Trigonal NiPtO3 from first principles

The starting structure is a calculated one from the Open Quantum Materials Database.

Method
Structure relaxed by r2SCAN in our DFT code. Also run on that structure: the hybrid HSE06 (our DFT code). Relaxed separately: PBEsol (our DFT code).

Computing times, on virtual CPUs of a shared AMD EPYC server
Method | k-points | One run
r2SCAN (our DFT code) | 6×6×6 | 82 s on 1 CPU
r2SCAN (VASP) | 6×6×6 | not given
PBEsol (our DFT code) | 6×6×6 | 53 s on 1 CPU
r2SCAN+rVV10 (our DFT code) | 6×6×6 | 47 s on 1 CPU
HSE06 (our DFT code) | 3×3×3 | 58 s on 1 CPU
HISS (our DFT code) | 3×3×3 | 65 s on 1 CPU
PBEsol+DMFT (w2dynamics) | 8×8×8 | not given
One run is the wall time to compute the 10-atom cell from scratch, at fixed geometry with those k-points, plus any analysis of its bands, orbitals and charges, which differs between methods. DMFT's k-points and times are for primitive cells, which can have fewer atoms, and one run covers its bands and all the iterations of its loop.

Spin-orbit coupling is left out of the properties listed below, though the crystal holds Pt. Bulk NiPtO3 was computed with parallel spins. At its relaxed geometry under PBEsol, the lower of two antiparallel starts ends about 30 meV per magnetic atom lower, so the moment, gap and stability given are not the ground state's.

Structure
The crystal is trigonal (R-3). Its primitive cell in extended XYZ format, in Å:
10
Lattice="2.576 -1.4872 -4.5662 -2.576 -1.4872 -4.5662 0 2.9745 -4.5662" pbc="T T T"
O -1.007 -1.464 -7.999
O 1.007 1.464 -5.7
O -0.764 1.604 -7.999
O 0.764 -1.604 -5.7
O 1.771 -0.14 -7.999
O -1.771 0.14 -5.7
Ni 0 0 -1.943
Ni 0 0 -11.755
Pt 0 0 -4.702
Pt 0 0 -8.996

Stability
At 0 K, PBEsol finds no imaginary vibration at the zone centre.

Properties
Band gap (eV): r2SCAN gives 1.55, HSE06 gives 3.26, PBEsol gives 0.38
Formation energy (eV/atom): r2SCAN gives −0.839, PBEsol gives −0.595
Spin moment per atom (μB): r2SCAN gives 0.40, HSE06 gives 0.40, PBEsol gives 0.40
Volume per atom (Å³): r2SCAN gives 10.50, PBEsol gives 10.32

In r2SCAN the valence edge is mainly O p, Ni d and Pt d; the conduction edge is mainly Ni d and Pt d. The hybrid HISS in our DFT code disagrees on the band gap, giving 4.20 eV. Dynamical mean-field theory (PBEsol+DMFT in w2dynamics; U = 8.9 eV and J = 0.93 eV on Ni d; a static U of 8 eV on O p) describes the paramagnet at 600 K. Such results depend on U and J, and a gap is typically 0.6 eV off. The paramagnet is an insulator, whose states are 15% Ni d just below the gap and 5% just above. It has a gap of about 2.3 eV and unscreened d moments of up to 1.9 μB.